Relaxed structures from a DFT study of F on Te's site in Bi2Te3 (R-3m)

They can include metastable forms and reference structures, such as a clean host or a free molecule. Learned potentials proposed many of the starting structures, and made any amorphous part.

A periodic cell (Bi20FTe29, charge +1), relaxed in r2SCAN+rVV10:
50
Lattice="-10.9873 3.8061 0 -2.1975 6.3435 -10.4599 -2.1975 -8.8809 -10.4599" pbc="T T T"
F -4.46 -2.536 -19.72
Bi -8.836 0.015 -18.931
Bi -13.327 0.057 -18.825
Te -11.104 -1.246 -17.218
Te -6.693 -1.273 -17.092
Te -13.204 2.518 -17.027
Te -13.154 -2.448 -14.356
Te -10.962 1.322 -14.261
Te -13.195 5.132 -14.293
Te -8.801 -2.524 -14.209
Te -4.415 -2.478 -14.248
Te -6.616 1.286 -14.241
Bi -13.21 7.58 -12.651
Bi -10.965 -3.756 -12.609
Bi -13.187 0.028 -12.533
Bi -8.82 0.04 -12.469
Bi -4.43 0.022 -12.479
Bi -10.975 3.826 -12.501
Bi -6.594 3.836 -12.548
Bi -6.57 -3.784 -12.419
Te -4.373 -5.116 -10.481
Te -8.853 -5.05 -10.468
Te -11.043 -1.311 -10.46
Te -6.613 -1.281 -10.464
Te -2.206 -1.267 -10.471
Te -8.796 2.56 -10.501
Te -4.374 2.577 -10.499
Te -11.045 6.395 -10.498
Te -6.547 6.359 -10.505
Bi -8.805 5.109 -8.502
Bi -4.404 -2.595 -8.439
Bi -8.814 -2.545 -8.386
Bi -10.989 1.244 -8.423
Bi -2.218 1.245 -8.422
Bi -6.56 1.294 -8.436
Bi -4.288 5.165 -8.393
Bi -2.208 -6.466 -8.339
Te -6.559 3.85 -6.792
Te -6.623 -3.853 -6.677
Te -2.216 -3.913 -6.703
Te -4.43 -0.052 -6.695
Te -8.783 0.004 -6.686
Te -10.981 3.769 -6.707
Te -2.244 3.745 -6.61
Te -2.208 -1.246 -3.929
Te -6.591 -1.218 -3.81
Te -8.749 2.572 -3.842
Te -4.361 2.556 -3.8
Bi -2.213 1.284 -2.218
Bi -6.62 1.27 -2.032

A periodic cell (Bi20FTe29, charge -1), relaxed in r2SCAN+rVV10:
50
Lattice="-10.9873 3.8061 0 -2.1975 6.3435 -10.4599 -2.1975 -8.8809 -10.4599" pbc="T T T"
Bi -8.847 -0.044 -18.855
Bi -13.644 0.309 -18.935
Te -11.005 -1.304 -17.15
Te -6.617 -1.303 -17.081
Te -8.799 2.471 -17.089
Te -13.186 2.497 -16.959
Te -13.133 -2.443 -14.343
Te -4.425 -2.511 -14.165
Te -10.968 1.322 -14.194
Te -6.607 1.268 -14.213
Te -8.79 5.126 -14.24
Te -13.208 5.168 -14.224
Te -8.785 -2.593 -14.114
Bi -11.059 -3.856 -12.576
Bi -13.195 7.76 -12.6
Bi -13.193 -0.005 -12.471
Bi -4.408 0.031 -12.46
Bi -6.618 3.8 -12.511
Bi -11.006 3.872 -12.456
Bi -8.825 -0.024 -12.42
Bi -6.592 -3.858 -12.341
Te -8.803 2.549 -10.489
Te -4.379 2.59 -10.478
Te -11.055 6.438 -10.463
Te -6.531 6.358 -10.483
Te -4.31 -5.157 -10.41
Te -8.889 -5.091 -10.403
Te -11.024 -1.333 -10.403
Te -6.605 -1.302 -10.417
Te -2.201 -1.271 -10.427
Bi -2.132 -6.821 -8.438
Bi -8.787 -2.559 -8.365
Bi -4.342 -2.64 -8.351
Bi -11.039 1.204 -8.36
Bi -6.592 1.275 -8.447
Bi -2.211 1.268 -8.416
Bi -8.825 5.177 -8.441
Bi -4.326 5.118 -8.331
Te -6.607 3.799 -6.781
Te -2.204 -3.895 -6.656
Te -8.792 -0.036 -6.655
Te -4.433 -0.018 -6.683
Te -11.002 3.809 -6.687
Te -2.251 3.779 -6.592
Te -2.221 -1.248 -3.914
Te -8.715 2.551 -3.86
Te -4.31 2.533 -3.71
Bi -2.074 1.203 -2.131
Bi -6.572 1.263 -2.001
F -10.978 3.804 -1.312

A periodic cell (Bi20FTe29, atomic moments summing to 0.5 μB), relaxed in r2SCAN+rVV10:
50
Lattice="-10.9873 3.8061 0 -2.1975 6.3435 -10.4599 -2.1975 -8.8809 -10.4599" pbc="T T T"
F -4.45 -2.556 -19.667
Bi -8.839 0.009 -18.935
Bi -13.323 0.066 -18.81
Te -11.093 -1.252 -17.215
Te -6.692 -1.272 -17.089
Te -13.205 2.534 -17.025
Te -13.161 -2.462 -14.371
Te -10.972 1.314 -14.256
Te -6.613 1.296 -14.255
Te -13.19 5.184 -14.252
Te -8.837 -2.547 -14.162
Te -4.416 -2.493 -14.246
Bi -11.114 -3.858 -12.585
Bi -6.595 3.828 -12.558
Bi -13.218 7.792 -12.593
Bi -13.197 0.019 -12.533
Bi -8.829 -0.001 -12.486
Bi -4.41 0.048 -12.506
Bi -11.004 3.862 -12.522
Bi -6.594 -3.819 -12.444
Te -8.873 -5.062 -10.464
Te -4.369 -5.126 -10.481
Te -11.037 -1.313 -10.466
Te -6.61 -1.276 -10.456
Te -2.207 -1.263 -10.48
Te -8.791 2.566 -10.504
Te -4.37 2.586 -10.507
Te -11.058 6.403 -10.499
Te -6.531 6.362 -10.512
Bi -10.99 1.231 -8.458
Bi -6.565 1.302 -8.466
Bi -8.803 5.104 -8.529
Bi -2.217 -6.47 -8.357
Bi -4.403 -2.586 -8.445
Bi -8.806 -2.535 -8.404
Bi -2.208 1.254 -8.429
Bi -4.297 5.16 -8.384
Te -6.569 3.853 -6.801
Te -6.621 -3.851 -6.686
Te -2.205 -3.906 -6.714
Te -8.786 0 -6.704
Te -4.43 -0.048 -6.701
Te -10.975 3.763 -6.729
Te -2.25 3.741 -6.6
Te -2.205 -1.237 -3.948
Te -8.748 2.558 -3.864
Te -6.591 -1.21 -3.816
Te -4.34 2.545 -3.742
Bi -2.033 1.183 -2.131
Bi -6.589 1.284 -2.033

A periodic cell (Bi20FTe29, charge +1), relaxed in r2SCAN+rVV10:
50
Lattice="-10.9873 3.8061 0 -2.1975 6.3435 -10.4599 -2.1975 -8.8809 -10.4599" pbc="T T T"
Bi -13.227 -0.059 -18.89
Bi -8.809 -0.075 -18.887
Te -6.572 -1.335 -17.155
Te -13.217 2.489 -17.179
Te -11.025 -1.324 -17.14
Te -8.821 2.468 -17.114
Te -8.736 -2.491 -14.283
Te -13.201 -2.439 -14.289
Te -11.039 1.305 -14.27
Te -6.532 1.268 -14.264
Te -13.19 5.058 -14.283
F -4.342 -2.535 -13.06
Bi -11 -3.777 -12.611
Bi -8.804 0.027 -12.581
Bi -10.974 3.818 -12.559
Bi -6.598 3.798 -12.577
Bi -13.156 7.622 -12.605
Bi -6.57 -3.781 -12.427
Bi -13.251 0.04 -12.419
Bi -4.378 -0.007 -12.384
Te -8.709 -5.02 -10.61
Te -11.09 -1.204 -10.587
Te -4.362 2.436 -10.585
Te -8.783 2.536 -10.48
Te -6.599 6.337 -10.501
Te -10.964 6.367 -10.509
Te -4.422 -5.101 -10.448
Te -6.625 -1.229 -10.448
Te -13.162 2.556 -10.413
Bi -2.181 -6.358 -8.479
Bi -8.791 5.048 -8.454
Bi -4.398 -2.557 -8.399
Bi -2.186 1.246 -8.39
Bi -10.978 1.26 -8.403
Bi -6.605 1.256 -8.411
Bi -4.406 5.1 -8.431
Bi -8.751 -2.56 -8.317
Te -2.218 -3.87 -6.682
Te -4.406 -0.032 -6.663
Te -10.997 3.768 -6.666
Te -6.597 3.786 -6.689
Te -2.225 3.828 -6.661
Te -8.801 -0.041 -6.637
Te -6.576 -1.252 -3.857
Te -2.18 -1.224 -3.855
Te -8.752 2.586 -3.874
Te -4.351 2.636 -3.816
Bi -6.582 1.28 -2.127
Bi -2.192 1.276 -2.11
Te -10.967 3.785 -0.063

A periodic cell (Bi20FTe29, charge -1), relaxed in r2SCAN+rVV10:
50
Lattice="-10.9873 3.8061 0 -2.1975 6.3435 -10.4599 -2.1975 -8.8809 -10.4599" pbc="T T T"
Bi -13.1 -0.032 -19.015
Bi -8.78 -0.044 -18.777
Te -13.184 2.466 -17.183
Te -11.021 -1.34 -17.132
Te -6.514 -1.309 -17.078
Te -8.838 2.478 -17.099
Te -13.134 -2.579 -14.267
Te -8.603 -2.502 -14.293
Te -11.116 1.242 -14.282
Te -6.588 1.34 -14.253
Te -13.193 5.09 -14.279
Te -8.808 5.104 -14.273
F -4.691 -1.733 -13.546
Bi -6.012 -3.786 -12.728
Bi -13.624 -0.095 -12.688
Bi -8.836 -0.031 -12.595
Bi -11.045 3.714 -12.571
Bi -10.828 -3.767 -12.536
Bi -6.642 3.837 -12.535
Bi -13.127 7.627 -12.544
Bi -4.437 0.161 -12.42
Te -8.679 -5.109 -10.497
Te -10.979 -1.271 -10.468
Te -2.264 -1.304 -10.488
Te -6.594 -1.249 -10.48
Te -8.797 2.526 -10.484
Te -10.969 6.298 -10.488
Te -6.576 6.339 -10.463
Te -4.401 -5.153 -10.441
Te -4.384 2.612 -10.448
Bi -8.835 -2.515 -8.456
Bi -11.021 1.247 -8.463
Bi -6.604 1.216 -8.458
Bi -2.188 1.25 -8.454
Bi -2.137 -6.377 -8.413
Bi -4.443 -2.555 -8.382
Bi -8.757 5.017 -8.422
Bi -4.324 5.085 -8.377
Te -2.218 -3.854 -6.678
Te -8.836 -0.032 -6.69
Te -4.42 -0.041 -6.678
Te -11.004 3.753 -6.69
Te -6.562 3.758 -6.678
Te -2.144 3.787 -6.682
Te -2.173 -1.27 -3.828
Te -8.72 2.603 -3.814
Te -4.309 2.56 -3.822
Bi -2.169 1.201 -2.094
Bi -6.545 1.295 -2.054
Te -10.928 3.808 -0.049

A periodic cell (Bi20FTe29, charge -1, atomic moments summing to 1.4 μB), relaxed in r2SCAN+rVV10:
50
Lattice="-10.9873 3.8061 0 -2.1975 6.3435 -10.4599 -2.1975 -8.8809 -10.4599" pbc="T T T"
Bi -13.089 0.005 -18.981
Bi -8.748 -0.008 -18.898
Te -10.982 -1.32 -17.164
Te -13.219 2.462 -17.167
Te -6.565 -1.331 -17.129
Te -8.808 2.465 -17.145
Te -13.129 -2.505 -14.293
Te -8.729 -2.498 -14.296
Te -10.972 1.279 -14.288
Te -6.551 1.285 -14.253
Te -13.198 5.046 -14.266
Te -8.78 5.076 -14.297
F -4.71 -1.952 -13.38
Bi -6.463 -3.759 -12.668
Bi -10.938 -3.809 -12.555
Bi -13.225 0.021 -12.646
Bi -13.165 7.602 -12.55
Bi -8.777 0.001 -12.533
Bi -10.993 3.785 -12.535
Bi -6.596 3.814 -12.544
Bi -4.426 0.041 -12.404
Te -8.64 -5.054 -10.609
Te -4.38 -5.079 -10.496
Te -11.02 -1.255 -10.512
Te -2.205 -1.286 -10.458
Te -8.782 2.517 -10.473
Te -4.391 2.531 -10.461
Te -10.965 6.313 -10.497
Te -6.57 6.32 -10.493
Te -6.608 -1.253 -10.422
Bi -2.198 -6.356 -8.453
Bi -4.42 -2.554 -8.405
Bi -8.862 -2.515 -8.429
Bi -11.002 1.24 -8.422
Bi -6.589 1.23 -8.417
Bi -2.166 1.263 -8.425
Bi -8.761 5.045 -8.419
Bi -4.347 5.07 -8.403
Te -2.219 -3.88 -6.67
Te -8.829 -0.06 -6.659
Te -4.405 -0.05 -6.663
Te -10.989 3.742 -6.673
Te -6.588 3.761 -6.666
Te -2.147 3.813 -6.689
Te -2.163 -1.235 -3.825
Te -8.756 2.559 -3.827
Te -4.341 2.603 -3.845
Bi -6.561 1.257 -2.089
Bi -2.171 1.296 -2.085
Te -10.965 3.781 -0.052

A periodic cell (Bi20FTe29, charge -3), relaxed in r2SCAN+rVV10:
50
Lattice="-10.9873 3.8061 0 -2.1975 6.3435 -10.4599 -2.1975 -8.8809 -10.4599" pbc="T T T"
Te -15.335 1.27 -20.892
Bi -13.124 -0.052 -18.866
Bi -8.724 -0.002 -18.864
Te -11.002 -1.352 -17.062
Te -6.572 -1.289 -17.098
Te -13.146 2.513 -17.117
F -4.32 -2.921 -15.413
Te -13.151 -2.48 -14.232
Te -8.68 -2.475 -14.249
Te -10.968 1.324 -14.234
Te -6.55 1.28 -14.229
Te -13.15 5.101 -14.221
Te -8.734 5.125 -14.191
Bi -3.549 -2.893 -13.428
Bi -10.982 -3.711 -12.561
Bi -6.402 -3.765 -12.452
Bi -8.845 0.033 -12.544
Bi -4.362 -0.048 -12.517
Bi -11 3.71 -12.514
Bi -6.563 3.795 -12.468
Bi -13.143 7.618 -12.466
Te -13.198 2.387 -10.529
Te -8.82 -5.135 -10.389
Te -4.394 -5.127 -10.382
Te -10.984 -1.278 -10.433
Te -6.582 -1.203 -10.401
Te -8.777 2.519 -10.424
Te -4.362 2.577 -10.365
Te -10.956 6.319 -10.407
Te -6.568 6.313 -10.397
Bi -8.847 -2.522 -8.461
Bi -2.16 -6.371 -8.382
Bi -4.441 -2.557 -8.4
Bi -11.009 1.228 -8.417
Bi -2.177 1.185 -8.417
Bi -6.571 1.257 -8.368
Bi -4.328 5.012 -8.362
Bi -8.758 5.063 -8.349
Te -6.588 -3.831 -6.65
Te -8.811 -0.04 -6.654
Te -2.217 -3.854 -6.647
Te -4.4 -0.05 -6.633
Te -11.003 3.705 -6.635
Te -2.177 3.659 -6.648
Te -6.578 3.774 -6.588
Te -8.732 2.568 -3.755
Te -2.154 -1.271 -3.743
Te -4.302 2.627 -3.743
Bi -2.075 1.331 -2.066
Bi -6.526 1.293 -1.989

A periodic cell (Bi20FTe29, charge -2, atomic moments summing to 0.7 μB), relaxed in r2SCAN+rVV10:
50
Lattice="-10.9873 3.8061 0 -2.1975 6.3435 -10.4599 -2.1975 -8.8809 -10.4599" pbc="T T T"
Bi -13.147 -0.008 -18.904
Bi -8.739 -0.01 -18.863
Te -13.194 2.542 -17.183
Te -11.015 -1.31 -17.097
Te -6.564 -1.324 -17.119
Te -8.834 2.495 -17.105
F -3.78 -3.161 -15.044
Te -13.182 -2.454 -14.255
Te -8.738 -2.462 -14.267
Te -6.555 1.228 -14.211
Te -11.105 1.359 -14.243
Te -13.193 5.071 -14.207
Te -8.759 5.095 -14.215
Bi -3.007 -3.168 -13.058
Bi -11.013 -3.71 -12.563
Bi -6.47 -3.742 -12.528
Bi -4.332 -0.206 -12.513
Bi -8.868 0.025 -12.521
Bi -11.002 3.796 -12.491
Bi -6.563 3.759 -12.487
Bi -13.179 7.616 -12.5
Te -13.172 -5.062 -10.464
Te -8.78 -5.095 -10.478
Te -4.419 -5.061 -10.442
Te -2.196 -1.329 -10.428
Te -11.021 -1.245 -10.447
Te -6.6 -1.202 -10.443
Te -8.789 2.528 -10.428
Te -4.373 2.524 -10.412
Te -10.975 6.34 -10.435
Te -6.587 6.332 -10.444
Bi -8.865 -2.5 -8.473
Bi -2.205 -6.35 -8.429
Bi -4.447 -2.554 -8.356
Bi -11.001 1.246 -8.376
Bi -6.589 1.267 -8.376
Bi -2.195 1.251 -8.382
Bi -4.36 5 -8.437
Bi -8.771 5.076 -8.375
Te -2.192 3.759 -6.657
Te -2.235 -3.855 -6.638
Te -8.821 -0.048 -6.643
Te -4.418 -0.034 -6.621
Te -11.003 3.755 -6.625
Te -6.594 3.788 -6.622
Te -2.174 -1.255 -3.769
Te -8.768 2.577 -3.779
Te -4.333 2.639 -3.786
Bi -2.131 1.338 -2.08
Bi -6.557 1.292 -2.033

A periodic cell (Bi20FTe29, atomic moments summing to 0.7 μB), relaxed in r2SCAN+rVV10:
50
Lattice="-10.9873 3.8061 0 -2.1975 6.3435 -10.4599 -2.1975 -8.8809 -10.4599" pbc="T T T"
Bi -13.191 -0.043 -18.913
Bi -8.754 -0.022 -18.893
Te -10.989 -1.304 -17.164
Te -6.545 -1.341 -17.168
Te -13.205 2.467 -17.169
Te -8.794 2.462 -17.138
Te -13.143 -2.479 -14.311
Te -8.72 -2.479 -14.282
Te -10.978 1.288 -14.286
Te -6.538 1.269 -14.268
Te -13.187 5.041 -14.276
F -4.797 -2.175 -13.243
Bi -10.956 -3.788 -12.59
Bi -13.224 0.014 -12.604
Bi -6.578 3.807 -12.569
Bi -13.159 7.605 -12.588
Bi -8.784 0.023 -12.547
Bi -10.98 3.797 -12.55
Bi -6.56 -3.745 -12.443
Bi -4.435 -0.038 -12.425
Te -8.696 -5.059 -10.584
Te -4.37 -5.076 -10.489
Te -11.011 -1.242 -10.527
Te -13.168 2.526 -10.458
Te -8.759 2.537 -10.475
Te -4.362 2.48 -10.537
Te -10.949 6.344 -10.514
Te -6.568 6.336 -10.521
Te -6.608 -1.233 -10.411
Bi -2.172 -6.362 -8.461
Bi -4.37 5.07 -8.452
Bi -4.396 -2.563 -8.387
Bi -8.838 -2.51 -8.391
Bi -10.977 1.246 -8.432
Bi -2.179 1.229 -8.441
Bi -6.59 1.26 -8.394
Bi -8.766 5.059 -8.448
Te -2.189 -3.873 -6.679
Te -4.386 -0.036 -6.658
Te -10.978 3.767 -6.691
Te -6.574 3.794 -6.68
Te -2.189 3.803 -6.684
Te -8.803 -0.034 -6.642
Te -6.568 -1.261 -3.857
Te -2.159 -1.224 -3.852
Te -8.745 2.584 -3.859
Te -4.328 2.645 -3.819
Bi -6.558 1.278 -2.127
Bi -2.169 1.293 -2.104
Te -10.951 3.791 -0.071

A periodic cell (Bi20FTe29, charge +1), relaxed in r2SCAN+rVV10:
50
Lattice="-10.9873 3.8061 0 -2.1975 6.3435 -10.4599 -2.1975 -8.8809 -10.4599" pbc="T T T"
Bi -8.749 -0.006 -18.889
Bi -13.164 -0.042 -18.707
Te -11.013 -1.295 -17.114
Te -6.629 -1.315 -17.078
Te -8.793 2.476 -17.105
Te -13.169 2.503 -16.99
Te -13.142 -2.5 -14.274
Te -4.409 -2.523 -14.212
Te -6.61 1.246 -14.226
Te -10.955 1.317 -14.212
Te -8.772 5.117 -14.248
Te -13.174 5.167 -14.225
Te -8.834 -2.588 -14.108
Bi -13.211 7.683 -12.58
Bi -11.037 -3.857 -12.52
Bi -13.172 0.012 -12.492
Bi -4.405 -0.002 -12.488
Bi -6.585 3.8 -12.537
Bi -10.981 3.851 -12.474
Bi -6.569 -3.901 -12.428
Bi -8.825 -0.011 -12.444
Te -8.782 2.55 -10.459
Te -4.359 2.558 -10.461
Te -6.539 6.316 -10.456
Te -8.822 -5.1 -10.404
Te -4.338 -5.138 -10.42
Te -11.006 -1.3 -10.409
Te -6.586 -1.297 -10.415
Te -2.194 -1.277 -10.447
Te -11.015 6.389 -10.43
Bi -6.564 1.209 -8.456
Bi -8.8 5.062 -8.481
Bi -8.787 -2.568 -8.361
Bi -4.411 -2.562 -8.412
Bi -2.187 1.239 -8.397
Bi -10.957 1.25 -8.424
Bi -2.165 -6.327 -8.252
Bi -4.402 5.025 -8.346
Te -4.424 -0.052 -6.661
Te -8.769 -0.013 -6.666
Te -10.967 3.752 -6.667
Te -6.556 3.8 -6.734
Te -2.194 -3.869 -6.62
Te -2.232 3.711 -6.57
Te -2.196 -1.266 -3.894
Te -8.729 2.555 -3.807
Te -4.3 2.515 -3.724
Bi -2.032 1.144 -2.039
Bi -6.552 1.265 -2.015
F -0.253 -0.007 -1.023

A periodic cell (Bi20FTe29, charge -1), relaxed in r2SCAN+rVV10:
50
Lattice="-10.9873 3.8061 0 -2.1975 6.3435 -10.4599 -2.1975 -8.8809 -10.4599" pbc="T T T"
Bi -8.86 -0.035 -18.872
Bi -13.642 0.261 -18.907
Te -11.021 -1.293 -17.166
Te -6.64 -1.283 -17.067
Te -8.817 2.472 -17.101
Te -13.205 2.495 -16.963
Te -13.137 -2.448 -14.349
Te -4.439 -2.501 -14.166
Te -10.979 1.321 -14.204
Te -6.624 1.269 -14.209
Te -8.79 5.124 -14.247
Te -13.212 5.162 -14.227
Te -8.81 -2.589 -14.118
Bi -11.075 -3.865 -12.58
Bi -13.191 7.744 -12.596
Bi -13.202 -0.002 -12.485
Bi -4.417 0.043 -12.456
Bi -6.616 3.808 -12.51
Bi -11.005 3.877 -12.463
Bi -8.841 -0.023 -12.421
Bi -6.616 -3.841 -12.342
Te -8.807 2.551 -10.489
Te -4.374 2.604 -10.478
Te -11.054 6.429 -10.469
Te -6.517 6.359 -10.489
Te -8.899 -5.092 -10.409
Te -4.33 -5.145 -10.412
Te -11.041 -1.328 -10.407
Te -6.619 -1.297 -10.416
Te -2.208 -1.269 -10.435
Bi -2.17 -6.717 -8.386
Bi -4.373 -2.62 -8.372
Bi -8.805 -2.549 -8.367
Bi -11.024 1.213 -8.382
Bi -6.582 1.327 -8.428
Bi -2.208 1.257 -8.428
Bi -8.787 5.158 -8.439
Bi -4.155 5.217 -8.395
Te -6.562 3.837 -6.806
Te -2.214 -3.9 -6.677
Te -8.799 -0.032 -6.66
Te -4.431 -0.013 -6.684
Te -10.998 3.798 -6.696
Te -2.247 3.762 -6.578
Te -2.226 -1.257 -3.916
Te -8.716 2.554 -3.865
Te -4.324 2.541 -3.717
Bi -2.082 1.197 -2.14
Bi -6.568 1.27 -2.009
F -11.012 3.818 -1.32

A periodic cell (Bi38FTe56, charge +1), relaxed in r2SCAN+rVV10:
95
Lattice="-4.3949 10.1496 -10.4599 -15.3822 3.8061 0 -4.3949 12.687 10.4599" pbc="T T T"
F -4.443 10.121 -9.399
Bi -13.241 12.704 -8.453
Bi -6.469 8.96 -8.436
Bi -17.727 12.743 -8.413
Bi -8.819 12.676 -8.421
Te -15.508 11.467 -6.809
Te -4.407 7.576 -6.686
Te -11.028 11.431 -6.746
Te -6.627 11.429 -6.679
Te -17.576 15.219 -6.688
Te -13.2 15.217 -6.735
Te -8.798 15.231 -6.734
Te -11.026 6.328 -3.735
Te -6.594 6.328 -3.687
Te -17.58 10.17 -3.718
Te -13.191 10.185 -3.716
Te -8.817 10.159 -3.705
Te -4.412 10.161 -3.728
Te -15.38 13.979 -3.738
Te -10.977 14.004 -3.708
Te -6.609 13.996 -3.715
Te -17.587 17.773 -3.735
Te -13.181 17.779 -3.722
Te -8.794 17.853 -3.701
Bi -13.142 5.101 -2.11
Bi -17.565 20.309 -2.05
Bi -8.778 20.295 -2.109
Bi -8.767 5.048 -1.99
Bi -4.353 5.119 -1.977
Bi -15.368 8.895 -2.026
Bi -10.999 8.919 -1.99
Bi -6.59 8.893 -2.025
Bi -17.56 12.712 -2.038
Bi -13.176 12.716 -2.037
Bi -8.776 12.708 -2.024
Bi -19.773 16.503 -2.037
Bi -15.379 16.517 -2.04
Bi -11.014 16.517 -1.974
Bi -6.553 16.52 -1.987
Bi -13.168 20.315 -2.033
Te -11.034 3.805 -0.016
Te -6.607 3.809 0.003
Te -2.185 3.768 -0.002
Te -13.207 7.575 -0.012
Te -8.813 7.602 0.004
Te -4.394 7.612 -0.007
Te -15.384 11.422 -0.011
Te -11.003 11.399 -0.012
Te -6.593 11.41 0.003
Te -17.587 15.238 -0.007
Te -8.795 15.23 0.013
Te -13.182 15.252 -0.005
Te -19.789 19.043 -0.014
Te -15.371 19.047 -0.008
Te -10.965 19.077 -0.004
Te -17.578 22.844 -0.019
Te -22.005 22.874 -0.02
Te -13.146 22.851 -0.002
Bi -15.408 6.182 2.038
Bi -11.01 6.336 2.019
Bi -6.622 6.344 2.04
Bi -17.595 10.102 2.001
Bi -13.204 10.101 2.002
Bi -8.811 10.133 2.028
Bi -4.403 10.151 2.039
Bi -15.411 13.933 2.025
Bi -11.016 13.943 2.039
Bi -6.616 13.938 2.028
Bi -8.811 17.747 2.014
Bi -17.583 17.766 2.023
Bi -13.189 17.787 2.007
Bi -19.837 21.571 1.998
Bi -15.384 21.59 2.009
Te -15.389 8.733 3.651
Te -10.997 8.863 3.721
Te -6.599 8.881 3.725
Te -13.205 12.643 3.708
Te -17.567 12.652 3.712
Te -8.801 12.672 3.722
Te -19.765 16.488 3.72
Te -15.373 16.497 3.693
Te -10.993 16.472 3.715
Te -6.593 16.481 3.715
Te -17.594 20.333 3.682
Te -13.1 20.363 3.676
Te -15.384 11.419 6.727
Te -10.985 11.43 6.729
Te -6.613 11.429 6.677
Te -17.556 15.222 6.679
Te -13.155 15.22 6.746
Te -19.782 19.077 6.684
Te -8.742 15.217 6.758
Bi -6.612 13.989 8.34
Bi -15.371 13.968 8.416
Bi -10.985 13.922 8.476

A periodic cell (Bi38FTe56, charge -1), relaxed in r2SCAN+rVV10:
95
Lattice="-4.3949 10.1496 -10.4599 -15.3822 3.8061 0 -4.3949 12.687 10.4599" pbc="T T T"
Bi -18.033 12.977 -8.551
Bi -19.759 15.987 -8.525
Bi -6.476 8.945 -8.374
Bi -13.296 12.643 -8.381
Bi -8.807 12.67 -8.445
Te -15.472 11.439 -6.783
Te -10.981 11.404 -6.754
Te -4.385 7.599 -6.682
Te -6.597 11.411 -6.673
Te -17.561 15.221 -6.659
Te -13.193 15.206 -6.736
Te -8.775 15.201 -6.738
Te -11.039 6.306 -3.722
Te -6.586 6.296 -3.662
Te -17.577 10.146 -3.719
Te -8.798 10.128 -3.686
Te -4.414 10.148 -3.726
Te -13.168 10.157 -3.719
Te -15.369 13.951 -3.735
Te -10.969 13.992 -3.717
Te -6.606 14.024 -3.71
Te -17.586 17.777 -3.742
Te -13.179 17.78 -3.742
Te -8.794 17.892 -3.706
Bi -15.377 16.498 -2.057
Bi -8.771 20.467 -2.099
Bi -4.346 5.031 -1.956
Bi -8.82 5.051 -1.989
Bi -15.367 8.892 -2.024
Bi -11.013 8.857 -1.995
Bi -6.552 8.854 -2.011
Bi -17.574 12.689 -2.041
Bi -13.145 12.693 -2.033
Bi -8.778 12.677 -2.026
Bi -19.791 16.536 -2.033
Bi -10.968 16.551 -2.023
Bi -6.598 16.592 -2
Bi -17.57 20.32 -2.046
Bi -13.167 20.319 -2.045
Te -2.125 3.714 0.001
Te -11.051 3.786 0.019
Te -6.574 3.796 0.006
Te -13.223 7.558 0.02
Te -8.799 7.597 0.028
Te -4.384 7.602 0
Te -15.378 11.409 -0.022
Te -10.98 11.413 -0.011
Te -6.589 11.414 0.004
Te -17.587 15.228 -0.024
Te -13.181 15.244 -0.024
Te -8.784 15.248 -0.004
Te -19.788 19.035 -0.043
Te -15.37 19.042 -0.039
Te -10.967 19.085 -0.013
Te -17.572 22.841 -0.026
Te -13.116 22.832 -0.009
Te -22.019 22.941 -0.021
Bi -10.994 6.325 1.997
Bi -6.597 6.312 2.027
Bi -17.52 10.045 2.035
Bi -8.818 10.141 2.026
Bi -4.396 10.12 2.02
Bi -15.403 13.946 2.006
Bi -11.027 13.945 2.015
Bi -6.602 13.958 2.007
Bi -17.601 17.778 1.991
Bi -13.175 17.786 1.992
Bi -8.797 17.769 1.988
Bi -15.361 21.574 2.003
Bi -19.824 21.661 2.026
Bi -13.269 10.073 2.063
Te -15.38 8.773 3.682
Te -10.998 8.856 3.721
Te -6.589 8.864 3.713
Te -17.562 12.64 3.691
Te -13.198 12.684 3.708
Te -8.801 12.69 3.704
Te -19.764 16.494 3.698
Te -15.379 16.499 3.666
Te -10.984 16.498 3.691
Te -6.598 16.504 3.702
Te -17.585 20.328 3.659
Te -13.158 20.312 3.718
Te -6.623 11.414 6.626
Te -17.537 15.224 6.649
Te -15.38 11.436 6.716
Te -10.981 11.443 6.724
Te -13.139 15.234 6.747
Te -19.751 19.084 6.656
Te -8.703 15.194 6.771
Bi -6.452 13.904 8.353
Bi -15.346 13.958 8.415
Bi -17.659 17.706 8.392
Bi -10.922 13.953 8.458
F -19.78 16.502 9.238
